Relaxed structures: La2ScLuO6

A uniaxial stress strained La2ScLuO6 along [001]. Positive strain is tensile. Indices refer to the conventional cell of the ordered crystal (Pm). The atoms and the rest of the lattice relaxed, so that the only stress is the imposed one.

La2ScLuO6 (Pm), relaxed in PBE (VASP):
{"group": "Pm", "cell": {"a": 6.162, "b": 3.871, "c": 6.215, "beta": 95.26}, "sites": [["La", "1a", 0.6917, 0, 0.8549], ["La", "1b", 0.1918, 0.5, 0.737], ["Lu", "1a", 0.3011, 0, 0.2455], ["O", "1a", 0.0751, 0, 0.9464], ["O", "1a", 0.3711, 0, 0.5965], ["O", "1a", 0.687, 0, 0.2718], ["O", "1b", 0.1147, 0.5, 0.3268], ["O", "1b", 0.4858, 0.5, 0.0364], ["O", "1b", 0.7979, 0.5, 0.6543], ["Sc", "1b", 0.7837, 0.5, 0.3303]]}

La2ScLuO6 (Pm), -1% uniaxial strain along [001], relaxed in PBE (VASP):
{"group": "Pm", "cell": {"a": 6.153, "b": 3.882, "c": 6.182, "beta": 95.26}, "sites": [["La", "1a", 0.8526, 0, 0.6913], ["La", "1b", 0.7381, 0.5, 0.1908], ["Lu", "1a", 0.2455, 0, 0.3025], ["O", "1a", 0.2721, 0, 0.6884], ["O", "1a", 0.5978, 0, 0.3708], ["O", "1a", 0.9461, 0, 0.0741], ["O", "1b", 0.0384, 0.5, 0.4852], ["O", "1b", 0.3267, 0.5, 0.1149], ["O", "1b", 0.6547, 0.5, 0.7976], ["Sc", "1b", 0.3281, 0.5, 0.7844]]}

La2ScLuO6 (Pm), -0.5% uniaxial strain along [001], relaxed in PBE (VASP):
{"group": "Pm", "cell": {"a": 6.172, "b": 3.876, "c": 6.184, "beta": 95.26}, "sites": [["La", "1a", 0.6915, 0, 0.8538], ["La", "1b", 0.1913, 0.5, 0.7375], ["Lu", "1a", 0.3018, 0, 0.2455], ["O", "1a", 0.0746, 0, 0.9462], ["O", "1a", 0.371, 0, 0.5971], ["O", "1a", 0.6878, 0, 0.2719], ["O", "1b", 0.1148, 0.5, 0.3268], ["O", "1b", 0.4855, 0.5, 0.0374], ["O", "1b", 0.7977, 0.5, 0.6545], ["Sc", "1b", 0.784, 0.5, 0.3292]]}

La2ScLuO6 (Pm), +0.5% uniaxial strain along [001], relaxed in PBE (VASP):
{"group": "Pm", "cell": {"a": 6.151, "b": 3.865, "c": 6.246, "beta": 95.25}, "sites": [["La", "1a", 0.6919, 0, 0.8561], ["La", "1b", 0.1923, 0.5, 0.7364], ["Lu", "1a", 0.3004, 0, 0.2455], ["O", "1a", 0.0755, 0, 0.9467], ["O", "1a", 0.3712, 0, 0.596], ["O", "1a", 0.6863, 0, 0.2717], ["O", "1b", 0.1147, 0.5, 0.3268], ["O", "1b", 0.4862, 0.5, 0.0352], ["O", "1b", 0.7982, 0.5, 0.6541], ["Sc", "1b", 0.7834, 0.5, 0.3315]]}

La2ScLuO6 (Pm), +1% uniaxial strain along [001], relaxed in PBE (VASP):
{"group": "Pm", "cell": {"a": 6.142, "b": 3.859, "c": 6.277, "beta": 95.24}, "sites": [["La", "1a", 0.6921, 0, 0.8571], ["La", "1b", 0.1928, 0.5, 0.7358], ["Lu", "1a", 0.2996, 0, 0.2455], ["O", "1a", 0.076, 0, 0.947], ["O", "1a", 0.3712, 0, 0.5954], ["O", "1a", 0.6855, 0, 0.2718], ["O", "1b", 0.1146, 0.5, 0.3268], ["O", "1b", 0.4867, 0.5, 0.034], ["O", "1b", 0.7984, 0.5, 0.6539], ["Sc", "1b", 0.7831, 0.5, 0.3326]]}

La2ScLuO6 (Pm), +1% uniaxial strain along [001], other dimensions held, relaxed in PBE (VASP):
{"group": "Pm", "cell": {"a": 6.162, "b": 3.871, "c": 6.277, "beta": 95.31}, "sites": [["La", "1a", 0.6919, 0, 0.8561], ["La", "1b", 0.1924, 0.5, 0.7367], ["Lu", "1a", 0.2996, 0, 0.2462], ["O", "1a", 0.0758, 0, 0.9474], ["O", "1a", 0.3705, 0, 0.5961], ["O", "1a", 0.6853, 0, 0.2721], ["O", "1b", 0.1148, 0.5, 0.3269], ["O", "1b", 0.4875, 0.5, 0.0329], ["O", "1b", 0.7987, 0.5, 0.6534], ["Sc", "1b", 0.7835, 0.5, 0.332]]}
